Hg6AsP3Cl4 (P1)

This crystal was derived from Hg3As2Cl2 (P-1) by replacing 75% of the As by P in an ordered pattern.

HSE06+D3: hybrid DFT (VASP), gave the structure
G0W0@r2SCAN: many-body GW (VASP), at the HSE06+D3 geometry
r2SCAN+D3(BJ): meta-GGA DFT (VASP), relaxed for itself

Computing times, on virtual CPUs of a shared AMD EPYC server
Method | k-points | One run
HSE06+D3 (VASP) | 3×2×2 | 7.3 min on 16 CPUs
r2SCAN+D3(BJ) (VASP) | 5×4×3 | 4.6 min on 8 CPUs
G0W0@r2SCAN (VASP) | 3×2×2 | 42 min on 16 CPUs
One run is the wall time to compute the 14-atom cell from scratch, at fixed geometry with those k-points, plus any analysis of its bands, orbitals and charges, which differs between methods. Semilocal runs correct the energies, forces and stresses of HSE06+D3 (VASP) for a coarse k-mesh, and a single run's time leaves them out.

The G0W0@r2SCAN k-mesh misses a band edge, which was reached by a step of 0.67 eV along the r2SCAN+D3(BJ) bands. Spin-orbit coupling is left out of the properties listed below, though the crystal holds Hg. The formation energy's elemental references include orthorhombic P. HSE06+D3 (VASP): In tests on layered crystals, this functional mostly had a layer's own lattice within 1%, but put the layers 2 to 3% too far apart. The HSE06+D3 k-mesh is coarse, which can put its gap about 0.05 eV off.

The crystal is triclinic (P1). Its primitive cell in POSCAR format:
Hg6AsP3Cl4
1.0
-5.9666 1.1007 0.5988
-0.903 8.2066 0.8276
-1.8334 -2.3052 -8.2963
Cl P As Hg
4 3 1 6
Direct
0.2639 0.0086 0.383
0.7555 0.5078 0.3812
0.7401 0.9959 0.625
0.2342 0.4937 0.6172
0.0755 0.2693 0.9679
0.5646 0.7637 0.9657
0.4272 0.2336 0.0321
0.9397 0.7232 0.027
0.0051 0.0027 0.9979
0.5009 0.4972 0.999
0.1883 0.1353 0.6775
0.6758 0.6326 0.6755
0.8171 0.8687 0.3287
0.3121 0.3677 0.3224

Property | HSE06+D3 | G0W0@r2SCAN | r2SCAN+D3(BJ)
Band gap (eV) | 1.68 | 1.98 | 1.15
Formation energy (eV/atom) | n/a | n/a | −0.346
Volume per atom (Å³) | 28.23 | n/a | 27.16
Harmonic-mean electron mass (m_e) | n/a | n/a | 0.502

In HSE06+D3 the gap is indirect. Local-orbital vdW-DF-C09 in the program SIESTA disagrees on the harmonic-mean electron mass, giving 0.367 m_e.